Relaxed structures: AlBNP

Biaxial strain was applied to AlBNP in the (0001) plane. Positive strain is tensile. Indices refer to the conventional cell of the ordered crystal (P3m1). The atoms and the rest of the lattice relaxed, so that the only stress is the imposed one.

AlBNP (P3m1), -2% biaxial strain in the (0001) plane, relaxed in PBE (VASP):
{"group": "P3m1", "cell": {"a": 3.11, "c": 5.362}, "sites": [["Al", "1b", "1/3", "2/3", 0.0453], ["B", "1a", 0, 0, 0.4537], ["N", "1a", 0, 0, 0.1548], ["P", "1b", "1/3", "2/3", 0.5963]]}

AlBNP (P3m1), -1% biaxial strain in the (0001) plane, relaxed in PBE (VASP):
{"group": "P3m1", "cell": {"a": 3.141, "c": 5.347}, "sites": [["Al", "1b", "1/3", "2/3", 0.0466], ["B", "1a", 0, 0, 0.4538], ["N", "1a", 0, 0, 0.1537], ["P", "1b", "1/3", "2/3", 0.5959]]}

AlBNP (P3m1), +1% biaxial strain in the (0001) plane, relaxed in PBE (VASP):
{"group": "P3m1", "cell": {"a": 3.205, "c": 5.316}, "sites": [["Al", "1b", "1/3", "2/3", 0.049], ["B", "1a", 0, 0, 0.4538], ["N", "1a", 0, 0, 0.1519], ["P", "1b", "1/3", "2/3", 0.5954]]}

AlBNP (P3m1), +2% biaxial strain in the (0001) plane, relaxed in PBE (VASP):
{"group": "P3m1", "cell": {"a": 3.237, "c": 5.301}, "sites": [["Al", "1b", "1/3", "2/3", 0.0502], ["B", "1a", 0, 0, 0.4537], ["N", "1a", 0, 0, 0.151], ["P", "1b", "1/3", "2/3", 0.5951]]}

AlBNP (P3m1), +2% biaxial strain in the (0001) plane, other dimensions held, relaxed in PBE (VASP):
{"group": "P3m1", "cell": {"a": 3.237, "c": 5.331}, "sites": [["Al", "1b", "1/3", "2/3", 0.0499], ["B", "1a", 0, 0, 0.4535], ["N", "1a", 0, 0, 0.1518], ["P", "1b", "1/3", "2/3", 0.5948]]}
